Crystal record: Cu2SnSiO4 (Cm)

This crystal was derived from Cu2SnGeO4 (Cm; itself made from SnO by substitution) by replacing Ge by Si.

Method
VASP relaxed the cell in rev-vdW-DF2, with PBE PAW potentials (O, Si, Cu, Sn_d), a 520 eV cutoff, Gaussian smearing of 0.1 eV. That geometry also served for LDA+U (GPAW; U = 5.0 eV on Cu 3d).

Computing times, on virtual CPUs of a shared server
Method | k-points | One run
rev-vdW-DF2 (VASP) | 9×9×4 | not given
LDA+U (GPAW) | 9×9×4 | 9.1 min on 2 CPUs
One run is the wall time to compute the 8-atom cell from scratch, at fixed geometry with those k-points, plus any analysis of its bands, orbitals and charges, which differs between methods.

An atom moved by 0.9 Å as the cell relaxed, so its bonds may not be those that it was built with. A machine-learned potential finds that this structure, once disturbed, distorts and gains at least 294 meV per atom. The density of states is a broadened average over interpolated bands, and can be 20% or more from the value at the Fermi level itself.

Structure
Monoclinic, Cm (No. 8), with a = 5.477 Å, b = 5.391 Å, c = 8.264 Å, β = 90.1°
O 4b (0.439, 0.270, 0.273), 4b (0.021, 0.250, 0.743)
Cu 2a (0.771, 0, 0.669), 2a (0.272, 0, 0.784)
Si 2a (0.811, 0, 0.386)
Sn 2a (0.225, 0, 0.129)

Properties
Method | Formation energy (eV/atom) | Volume per atom (Å³) | Density of states at E_F (states/eV per atom)
rev-vdW-DF2 | −0.986 | 15.25 | 0.45
LDA+U | n/a | n/a | 0.38

It has no band gap in rev-vdW-DF2, and the states at the Fermi level are mainly Cu d and O p. Local-orbital LDA in the program SIESTA has no result, as it relaxes the crystal to another structure.